Ca2LaIr (Pnma)

The starting structure is a calculated one from the Alexandria database (agm005704431).

The geometry is from r2SCAN (our DFT code, 500 eV cutoff) under symmetry constraints. Single-point runs followed with the hybrid HSE06 (our DFT code). Values from PBEsol (our DFT code) and the machine-learned potential PET-MAD-S 1.6 follow a separate relaxation.

Computing times, on virtual CPUs of a shared AMD EPYC server
Method | k-points | One run
r2SCAN (our DFT code) | 4×4×5 | 88 s on 2 CPUs
r2SCAN (GPAW) | 4×4×5 | not given
PBEsol (our DFT code) | 4×4×5 | 87 s on 1 CPU
r2SCAN-L (VASP) | 4×4×5 | not given
r2SCAN+SOC (our DFT code) | 4×4×5 | 73 s on 6 CPUs
mBEEF (VASP) | 4×4×5 | not given
HSE06 (our DFT code) | 4×4×5 | 88 s on 8 CPUs
PET-MAD-S 1.6 | n/a | under 1 s on 1 CPU
One run is the wall time to compute the 16-atom cell from scratch, at fixed geometry with those k-points, plus any analysis of its bands, orbitals and charges, which differs between methods.

HSE06 tends to make a metal's bands too wide and its moments too large, so a GGA is often nearer to measurement. The density of states is a broadened average over interpolated bands, and can be 20% or more from the value at the Fermi level itself.

data_Ca2LaIr
_symmetry_space_group_name_H-M 'Pnma'
_symmetry_Int_Tables_number 62
_cell_length_a 7.614
_cell_length_b 9.729
_cell_length_c 6.643
_cell_angle_alpha 90
_cell_angle_beta 90
_cell_angle_gamma 90
loop_
_atom_site_label
_atom_site_fract_x
_atom_site_fract_y
_atom_site_fract_z
Ca1 0.1661 0.0698 0.1682
La1 0.0529 0.25 0.6523
Ir1 0.3717 0.25 0.4858

Formation energy (eV/atom): r2SCAN gives −0.421, PBEsol gives −0.340, PET-MAD-S 1.6 gives −0.444
Volume per atom (Å³): r2SCAN gives 30.76, PBEsol gives 29.29, PET-MAD-S 1.6 gives 29.97
Bulk modulus (GPa): PBEsol gives 36, PET-MAD-S 1.6 gives 33
Density of states within 0.4 eV of E_F (states/eV per atom): r2SCAN gives 0.78, HSE06 gives 0.64, PBEsol gives 0.81
Shear modulus (GPa): PBEsol gives 21, PET-MAD-S 1.6 gives 20
Debye temperature from elasticity (K): PBEsol gives 203, PET-MAD-S 1.6 gives 200
Highest phonon at Γ (cm⁻¹): PBEsol gives 214, PET-MAD-S 1.6 gives 215

It has no band gap in r2SCAN. It has none in HSE06 either.

At 0 K, PBEsol finds no imaginary vibration at the zone centre.